Relaxed structures: Zr2AuAl2

In Zr2AuAl2, one Au atom in 6 was replaced by Ga, Ag or Cd. All runs used one cell of 30 atoms, in which the atoms and the lattice relaxed.

Zr2AuAl2 (C2/m), relaxed in r2SCAN+D3(BJ)-ATM:
{"group": "C2/m", "cell": {"a": 10.28, "b": 4.184, "c": 9.878, "beta": 116.72}, "sites": [["Al", "4i", 0.0325, 0.5, 0.3868], ["Al", "4i", 0.1406, 0.5, 0.0602], ["Au", "4i", 0.2165, 0.5, 0.8389], ["Zr", "4i", 0.0068, 0, 0.1823], ["Zr", "4i", 0.1799, 0, 0.5971]]}

Zr2AuAl2 (C2/m), relaxed in HISS:
{"group": "C2/m", "cell": {"a": 10.258, "b": 4.209, "c": 9.859, "beta": 116.72}, "sites": [["Al", "4i", 0.0313, 0.5, 0.3856], ["Al", "4i", 0.141, 0.5, 0.0621], ["Au", "4i", 0.2183, 0.5, 0.8406], ["Zr", "4i", 0.0051, 0, 0.1828], ["Zr", "4i", 0.1787, 0, 0.5952]]}

Ga substituting for Au in Zr2AuAl2 (C2/m), 1 in 6, relaxed in r2SCAN:
30
Lattice="5.1411 -6.2585 -0.0052 -5.1411 -6.2585 0.0052 4.4434 0 -8.9043" pbc="T T T"
Al 5.635 -10.456 -8.369
Al 5.634 -6.258 -8.39
Al 5.635 -2.061 -8.369
Au 6.627 -8.355 -7.464
Au 6.627 -4.162 -7.464
Zr 3.674 -8.306 -7.308
Zr -1.421 -6.258 -7.32
Ga 1.468 -6.258 -7.293
Zr 3.674 -4.211 -7.308
Al 3.074 -10.428 -5.482
Al 3.074 -2.089 -5.482
Al 3.113 -6.258 -5.403
Zr 5.96 -6.258 -5.353
Zr 0.817 -8.342 -5.328
Zr 0.817 -4.175 -5.328
Zr 3.654 -8.36 -3.567
Zr -1.499 -6.258 -3.577
Zr 3.654 -4.157 -3.567
Al 1.4 -10.433 -3.459
Al 1.391 -6.258 -3.455
Al 1.4 -2.083 -3.459
Zr 0.733 -8.346 -1.639
Zr 5.861 -6.258 -1.635
Zr 0.733 -4.171 -1.639
Au 2.931 -6.258 -1.458
Au -2.209 -8.344 -1.435
Au -2.209 -4.173 -1.435
Al -1.193 -10.437 -0.524
Al -1.213 -6.258 -0.527
Al -1.193 -2.08 -0.524

Ga substituting for Au in Zr2AuAl2 (C2/m), 1 in 6, relaxed in PBEsol:
30
Lattice="5.1081 -6.2244 0.0014 -5.1081 -6.2244 -0.0014 4.4034 0 -8.8306" pbc="T T T"
Al 5.586 -10.403 -8.296
Al 5.581 -6.224 -8.318
Al 5.586 -2.046 -8.296
Au 6.578 -8.311 -7.393
Au 6.578 -4.138 -7.393
Zr 3.643 -8.262 -7.251
Zr -1.423 -6.224 -7.272
Zr 3.643 -4.187 -7.251
Ga 1.45 -6.224 -7.218
Al 3.07 -10.372 -5.431
Al 3.111 -6.224 -5.352
Al 3.07 -2.076 -5.431
Zr 0.817 -8.302 -5.291
Zr 5.931 -6.224 -5.316
Zr 0.817 -4.147 -5.291
Zr 3.615 -8.315 -3.526
Zr -1.503 -6.224 -3.542
Zr 3.615 -4.133 -3.526
Al 1.368 -10.379 -3.438
Al 1.358 -6.224 -3.436
Al 1.368 -2.07 -3.438
Zr 0.722 -8.3 -1.627
Zr 5.818 -6.224 -1.617
Zr 0.722 -4.149 -1.627
Au -2.2 -8.299 -1.434
Au 2.906 -6.224 -1.45
Au -2.2 -4.15 -1.434
Al -1.182 -10.38 -0.523
Al -1.21 -6.224 -0.521
Al -1.182 -2.069 -0.523

Ga substituting for Au in Zr2AuAl2 (C2/m), 1 in 6, relaxed in r2SCAN+D3(BJ)-ATM:
30
Lattice="5.1276 -6.2355 -0.0041 -5.1276 -6.2355 0.0041 4.4298 0 -8.8672" pbc="T T T"
Al 5.612 -6.235 -8.354
Al 5.616 -10.419 -8.333
Al 5.616 -2.052 -8.333
Au 6.611 -8.324 -7.435
Au 6.611 -4.147 -7.435
Zr 3.666 -8.275 -7.275
Zr -1.416 -6.235 -7.289
Ga 1.466 -6.235 -7.266
Zr 3.666 -4.196 -7.275
Al 3.066 -10.39 -5.458
Al 3.066 -2.081 -5.458
Al 3.103 -6.235 -5.38
Zr 0.813 -8.312 -5.307
Zr 5.94 -6.235 -5.33
Zr 0.813 -4.159 -5.307
Zr 3.645 -8.329 -3.552
Zr -1.494 -6.235 -3.562
Zr 3.645 -4.142 -3.552
Al 1.394 -10.395 -3.446
Al 1.385 -6.235 -3.442
Al 1.394 -2.076 -3.446
Zr 0.727 -8.316 -1.633
Zr 5.843 -6.235 -1.63
Zr 0.727 -4.155 -1.633
Au -2.205 -8.314 -1.429
Au 2.92 -6.235 -1.449
Au -2.205 -4.157 -1.429
Al -1.185 -10.399 -0.522
Al -1.209 -6.235 -0.524
Al -1.185 -2.072 -0.522

Ga substituting for Au in Zr2AuAl2 (C2/m), 1 in 6, relaxed in HSE06:
30
Lattice="5.128 -6.2732 -0.0053 -5.128 -6.2732 0.0053 4.4322 0 -8.8687" pbc="T T T"
Al 5.61 -10.478 -8.327
Al 5.617 -6.273 -8.348
Al 5.61 -2.068 -8.327
Au 6.606 -8.377 -7.445
Au 6.606 -4.169 -7.445
Zr 3.658 -8.323 -7.269
Zr -1.428 -6.273 -7.289
Ga 1.458 -6.273 -7.265
Zr 3.658 -4.223 -7.269
Al 3.07 -10.453 -5.466
Al 3.07 -2.093 -5.466
Al 3.118 -6.273 -5.379
Zr 0.821 -8.364 -5.296
Zr 5.953 -6.273 -5.322
Zr 0.821 -4.183 -5.296
Zr 3.639 -8.383 -3.563
Zr -1.502 -6.273 -3.571
Zr 3.639 -4.164 -3.563
Al 1.393 -10.458 -3.44
Al 1.382 -6.273 -3.441
Al 1.393 -2.088 -3.44
Zr 0.74 -8.363 -1.643
Zr 5.856 -6.273 -1.632
Zr 0.74 -4.183 -1.643
Au -2.197 -8.364 -1.418
Au 2.926 -6.273 -1.449
Au -2.197 -4.182 -1.418
Al -1.185 -10.464 -0.534
Al -1.205 -6.273 -0.533
Al -1.185 -2.082 -0.534

Ga substituting for Au in Zr2AuAl2 (C2/m), 1 in 6, relaxed in HISS:
30
Lattice="5.118 -6.2675 -0.0066 -5.118 -6.2675 0.0066 4.4259 0 -8.8518" pbc="T T T"
Al 5.602 -10.471 -8.307
Al 5.608 -6.268 -8.33
Al 5.602 -2.064 -8.307
Au 6.592 -8.37 -7.439
Au 6.592 -4.165 -7.439
Zr 3.65 -8.315 -7.255
Zr -1.424 -6.268 -7.271
Ga 1.457 -6.268 -7.255
Zr 3.65 -4.22 -7.255
Al 3.056 -10.443 -5.459
Al 3.056 -2.092 -5.459
Al 3.105 -6.268 -5.372
Zr 0.819 -8.354 -5.285
Zr 5.939 -6.268 -5.31
Zr 0.819 -4.181 -5.285
Zr 3.634 -8.376 -3.559
Zr -1.498 -6.268 -3.566
Zr 3.634 -4.16 -3.559
Al 1.398 -10.448 -3.43
Al 1.387 -6.268 -3.431
Al 1.398 -2.087 -3.43
Zr 0.743 -8.355 -1.639
Zr 5.849 -6.268 -1.629
Zr 0.743 -4.18 -1.639
Au -2.189 -8.358 -1.41
Au 2.923 -6.268 -1.443
Au -2.189 -4.177 -1.41
Al -1.18 -10.456 -0.536
Al -1.205 -6.268 -0.533
Al -1.18 -2.079 -0.536

Ag substituting for Au in Zr2AuAl2 (C2/m), 1 in 6, relaxed in r2SCAN:
30
Lattice="5.1601 -6.3062 -0.0008 -5.1601 -6.3062 0.0008 4.4515 0 -8.8404" pbc="T T T"
Al 5.612 -10.507 -8.295
Al 5.646 -6.306 -8.306
Al 5.612 -2.105 -8.295
Au 6.656 -8.41 -7.416
Ag 1.507 -6.306 -7.447
Au 6.656 -4.203 -7.416
Zr 3.709 -8.413 -7.231
Zr -1.472 -6.306 -7.241
Zr 3.709 -4.199 -7.231
Al 3.067 -10.512 -5.424
Al 3.063 -6.306 -5.43
Al 3.067 -2.101 -5.424
Zr 0.804 -8.425 -5.265
Zr 5.966 -6.306 -5.277
Zr 0.804 -4.187 -5.265
Zr 3.651 -8.416 -3.56
Zr -1.503 -6.306 -3.57
Zr 3.651 -4.196 -3.56
Al 1.396 -10.52 -3.409
Al 1.394 -6.306 -3.427
Al 1.396 -2.093 -3.409
Zr 0.746 -8.41 -1.621
Zr 5.899 -6.306 -1.599
Zr 0.746 -4.203 -1.621
Au -2.219 -8.392 -1.397
Au 2.957 -6.306 -1.431
Au -2.219 -4.22 -1.397
Al -1.141 -6.306 -0.561
Al -1.193 -10.505 -0.54
Al -1.193 -2.107 -0.54

Ag substituting for Au in Zr2AuAl2 (C2/m), 1 in 6, relaxed in PBEsol:
30
Lattice="5.1249 -6.2737 0.0073 -5.1249 -6.2737 -0.0073 4.4073 0 -8.7665" pbc="T T T"
Al 5.562 -10.457 -8.221
Al 5.592 -6.274 -8.234
Al 5.562 -2.09 -8.221
Ag 1.485 -6.274 -7.374
Au 6.6 -8.368 -7.342
Au 6.6 -4.179 -7.342
Zr 3.672 -8.37 -7.175
Zr -1.475 -6.274 -7.192
Zr 3.672 -4.177 -7.175
Al 3.058 -10.458 -5.373
Al 3.053 -6.274 -5.381
Al 3.058 -2.089 -5.373
Zr 0.802 -8.383 -5.232
Zr 5.928 -6.274 -5.238
Zr 0.802 -4.164 -5.232
Zr 3.607 -8.371 -3.519
Zr -1.512 -6.274 -3.536
Zr 3.607 -4.176 -3.519
Al 1.359 -10.466 -3.387
Al 1.356 -6.274 -3.404
Al 1.359 -2.081 -3.387
Zr 0.74 -8.367 -1.603
Zr 5.857 -6.274 -1.575
Zr 0.74 -4.18 -1.603
Au -2.204 -8.352 -1.402
Au 2.933 -6.274 -1.426
Au -2.204 -4.196 -1.402
Al -1.139 -6.274 -0.553
Al -1.182 -10.452 -0.538
Al -1.182 -2.095 -0.538

Ag substituting for Au in Zr2AuAl2 (C2/m), 1 in 6, relaxed in r2SCAN+D3(BJ)-ATM:
30
Lattice="5.1455 -6.2849 0.0013 -5.1455 -6.2849 -0.0013 4.4354 0 -8.8062" pbc="T T T"
Al 5.588 -10.472 -8.26
Al 5.622 -6.285 -8.273
Al 5.588 -2.098 -8.26
Au 6.635 -8.382 -7.389
Ag 1.501 -6.285 -7.422
Au 6.635 -4.188 -7.389
Zr 3.695 -8.384 -7.204
Zr -1.471 -6.285 -7.215
Zr 3.695 -4.186 -7.204
Al 3.057 -10.476 -5.403
Al 3.053 -6.285 -5.409
Al 3.057 -2.094 -5.403
Zr 5.946 -6.285 -5.255
Zr 0.799 -8.396 -5.246
Zr 0.799 -4.173 -5.246
Zr -1.5 -6.285 -3.558
Zr 3.639 -8.387 -3.545
Zr 3.639 -4.183 -3.545
Al 1.39 -10.484 -3.397
Al 1.386 -6.285 -3.414
Al 1.39 -2.086 -3.397
Zr 0.744 -8.382 -1.614
Zr 5.882 -6.285 -1.59
Zr 0.744 -4.188 -1.614
Au -2.214 -8.364 -1.389
Au 2.947 -6.285 -1.422
Au -2.214 -4.206 -1.389
Al -1.133 -6.285 -0.56
Al -1.185 -10.47 -0.54
Al -1.185 -2.1 -0.54

Ag substituting for Au in Zr2AuAl2 (C2/m), 1 in 6, relaxed in HSE06:
30
Lattice="5.1448 -6.3266 0.0022 -5.1448 -6.3266 -0.0022 4.4333 0 -8.8043" pbc="T T T"
Al 5.614 -6.327 -8.255
Al 5.58 -10.541 -8.245
Al 5.58 -2.112 -8.245
Au 6.626 -8.437 -7.397
Ag 1.493 -6.327 -7.432
Au 6.626 -4.216 -7.397
Zr 3.681 -8.445 -7.194
Zr -1.492 -6.327 -7.214
Zr 3.681 -4.208 -7.194
Al 3.058 -10.548 -5.407
Al 3.057 -6.327 -5.415
Al 3.058 -2.105 -5.407
Zr 0.806 -8.456 -5.228
Zr 5.953 -6.327 -5.238
Zr 0.806 -4.197 -5.228
Zr 3.63 -8.445 -3.558
Zr -1.507 -6.327 -3.571
Zr 3.63 -4.208 -3.558
Al 1.388 -10.555 -3.388
Al 1.386 -6.327 -3.409
Al 1.388 -2.099 -3.388
Zr 0.758 -8.436 -1.622
Zr 5.895 -6.327 -1.594
Zr 0.758 -4.217 -1.622
Au -2.208 -8.418 -1.378
Au 2.954 -6.327 -1.413
Au -2.208 -4.235 -1.378
Al -1.182 -10.539 -0.554
Al -1.126 -6.327 -0.579
Al -1.182 -2.114 -0.554

Ag substituting for Au in Zr2AuAl2 (C2/m), 1 in 6, relaxed in HISS:
30
Lattice="5.1368 -6.3252 0.0018 -5.1368 -6.3252 -0.0018 4.427 0 -8.7848" pbc="T T T"
Al 5.569 -10.537 -8.223
Al 5.603 -6.325 -8.232
Al 5.569 -2.113 -8.223
Au 6.613 -8.434 -7.388
Ag 1.489 -6.325 -7.424
Au 6.613 -4.216 -7.388
Zr 3.672 -8.445 -7.178
Zr -1.493 -6.325 -7.201
Zr 3.672 -4.206 -7.178
Al 3.046 -10.547 -5.399
Al 3.045 -6.325 -5.406
Al 3.046 -2.104 -5.399
Zr 0.802 -8.454 -5.213
Zr 5.942 -6.325 -5.223
Zr 0.802 -4.197 -5.213
Zr 3.627 -8.445 -3.554
Zr -1.501 -6.325 -3.565
Zr 3.627 -4.206 -3.554
Al 1.395 -10.552 -3.376
Al 1.393 -6.325 -3.397
Al 1.395 -2.098 -3.376
Zr 0.76 -8.434 -1.618
Zr 5.889 -6.325 -1.59
Zr 0.76 -4.216 -1.618
Au -2.202 -8.415 -1.366
Au 2.953 -6.325 -1.403
Au -2.202 -4.235 -1.366
Al -1.179 -10.536 -0.558
Al -1.12 -6.325 -0.583
Al -1.179 -2.114 -0.558

Cd substituting for Au in Zr2AuAl2 (C2/m), 1 in 6, relaxed in r2SCAN:
30
Lattice="5.1702 -6.3161 0.0062 -5.1702 -6.3161 -0.0062 4.4483 0 -8.849" pbc="T T T"
Al 5.576 -10.486 -8.312
Al 5.657 -6.316 -8.315
Al 5.576 -2.146 -8.312
Au 6.656 -8.425 -7.411
Cd 1.473 -6.316 -7.399
Au 6.656 -4.207 -7.411
Zr 8.816 -6.316 -7.28
Zr 3.706 -8.413 -7.241
Zr 3.706 -4.219 -7.241
Al 3.076 -10.529 -5.437
Al 3.124 -6.316 -5.383
Al 3.076 -2.104 -5.437
Zr 0.801 -8.467 -5.257
Zr 5.989 -6.316 -5.288
Zr 0.801 -4.166 -5.257
Zr 3.662 -8.446 -3.551
Zr -1.5 -6.316 -3.587
Zr 3.662 -4.186 -3.551
Al 1.407 -10.551 -3.409
Al 1.399 -6.316 -3.439
Al 1.407 -2.081 -3.409
Zr 0.745 -8.426 -1.64
Zr 5.898 -6.316 -1.582
Zr 0.745 -4.206 -1.64
Au -2.231 -8.394 -1.396
Au 2.958 -6.316 -1.44
Au -2.231 -4.238 -1.396
Al -1.106 -6.316 -0.603
Al -1.219 -10.516 -0.55
Al -1.219 -2.116 -0.55

Cd substituting for Au in Zr2AuAl2 (C2/m), 1 in 6, relaxed in PBEsol:
30
Lattice="5.1346 -6.2844 0.0148 -5.1346 -6.2844 -0.0148 4.4027 0 -8.773" pbc="T T T"
Al 5.525 -10.44 -8.234
Al 5.602 -6.284 -8.241
Al 5.525 -2.129 -8.234
Au 6.598 -8.385 -7.335
Cd 1.449 -6.284 -7.321
Au 6.598 -4.184 -7.335
Zr 3.668 -8.371 -7.184
Zr 8.739 -6.284 -7.216
Zr 3.668 -4.198 -7.184
Al 3.068 -10.477 -5.387
Al 3.068 -2.091 -5.387
Al 3.113 -6.284 -5.333
Zr 0.798 -8.43 -5.218
Zr 5.953 -6.284 -5.249
Zr 0.798 -4.139 -5.218
Zr -1.509 -6.284 -3.553
Zr 3.618 -8.405 -3.511
Zr 3.618 -4.164 -3.511
Al 1.37 -10.502 -3.385
Al 1.361 -6.284 -3.417
Al 1.37 -2.067 -3.385
Zr 0.737 -8.385 -1.624
Zr 5.856 -6.284 -1.554
Zr 0.737 -4.184 -1.624
Au -2.217 -8.354 -1.399
Au 2.934 -6.284 -1.436
Au -2.217 -4.215 -1.399
Al -1.104 -6.284 -0.595
Al -1.207 -10.465 -0.549
Al -1.207 -2.104 -0.549

Cd substituting for Au in Zr2AuAl2 (C2/m), 1 in 6, relaxed in r2SCAN+D3(BJ)-ATM:
30
Lattice="5.1567 -6.2899 0.0079 -5.1567 -6.2899 -0.0079 4.4338 0 -8.8194" pbc="T T T"
Al 5.557 -10.444 -8.284
Al 5.637 -6.29 -8.286
Al 5.557 -2.136 -8.284
Au 6.639 -8.391 -7.386
Cd 1.47 -6.29 -7.377
Au 6.639 -4.189 -7.386
Zr 8.795 -6.29 -7.252
Zr 3.696 -8.378 -7.217
Zr 3.696 -4.202 -7.217
Al 3.068 -10.485 -5.417
Al 3.112 -6.29 -5.365
Al 3.068 -2.095 -5.417
Zr 5.968 -6.29 -5.27
Zr 0.795 -8.43 -5.242
Zr 0.795 -4.15 -5.242
Zr -1.497 -6.29 -3.575
Zr 3.653 -8.41 -3.538
Zr 3.653 -4.17 -3.538
Al 1.4 -10.506 -3.399
Al 1.393 -6.29 -3.428
Al 1.4 -2.073 -3.399
Zr 0.74 -8.391 -1.633
Zr 5.878 -6.29 -1.577
Zr 0.74 -4.189 -1.633
Au -2.228 -8.359 -1.392
Au 2.947 -6.29 -1.434
Au -2.228 -4.221 -1.392
Al -1.1 -6.29 -0.6
Al -1.212 -10.473 -0.547
Al -1.212 -2.107 -0.547

Cd substituting for Au in Zr2AuAl2 (C2/m), 1 in 6, relaxed in HSE06:
30
Lattice="5.154 -6.3376 0.0083 -5.154 -6.3376 -0.0083 4.4308 0 -8.8136" pbc="T T T"
Al 5.548 -10.521 -8.266
Al 5.626 -6.338 -8.266
Al 5.548 -2.155 -8.266
Au 6.626 -8.453 -7.391
Cd 1.457 -6.338 -7.376
Au 6.626 -4.222 -7.391
Zr 8.766 -6.338 -7.25
Zr 3.678 -8.445 -7.204
Zr 3.678 -4.23 -7.204
Al 3.068 -10.566 -5.421
Al 3.121 -6.338 -5.365
Al 3.068 -2.109 -5.421
Zr 5.975 -6.338 -5.252
Zr 0.804 -8.498 -5.222
Zr 0.804 -4.178 -5.222
Zr 3.642 -8.477 -3.55
Zr -1.504 -6.338 -3.587
Zr 3.642 -4.198 -3.55
Al 1.398 -10.587 -3.389
Al 1.391 -6.338 -3.421
Al 1.398 -2.088 -3.389
Zr 0.756 -8.454 -1.64
Zr 5.895 -6.338 -1.575
Zr 0.756 -4.221 -1.64
Au -2.217 -8.423 -1.38
Au 2.954 -6.338 -1.425
Au -2.217 -4.252 -1.38
Al -1.209 -10.553 -0.562
Al -1.097 -6.338 -0.617
Al -1.209 -2.122 -0.562

Cd substituting for Au in Zr2AuAl2 (C2/m), 1 in 6, relaxed in HISS:
30
Lattice="5.1437 -6.3327 0.0067 -5.1437 -6.3327 -0.0067 4.4246 0 -8.7997" pbc="T T T"
Al 5.539 -10.513 -8.25
Al 5.615 -6.333 -8.249
Al 5.539 -2.153 -8.25
Au 6.612 -8.446 -7.386
Cd 1.457 -6.333 -7.374
Au 6.612 -4.219 -7.386
Zr 3.669 -8.439 -7.193
Zr 8.75 -6.333 -7.238
Zr 3.669 -4.226 -7.193
Al 3.056 -10.558 -5.415
Al 3.107 -6.333 -5.36
Al 3.056 -2.108 -5.415
Zr 0.802 -8.488 -5.213
Zr 5.962 -6.333 -5.24
Zr 0.802 -4.178 -5.213
Zr -1.5 -6.333 -3.582
Zr 3.637 -8.47 -3.548
Zr 3.637 -4.195 -3.548
Al 1.402 -10.576 -3.38
Al 1.396 -6.333 -3.41
Al 1.402 -2.09 -3.38
Zr 0.759 -8.447 -1.635
Zr 5.887 -6.333 -1.576
Zr 0.759 -4.218 -1.635
Au -2.21 -8.417 -1.372
Au 2.952 -6.333 -1.418
Au -2.21 -4.249 -1.372
Al -1.205 -10.546 -0.564
Al -1.093 -6.333 -0.62
Al -1.205 -2.12 -0.564
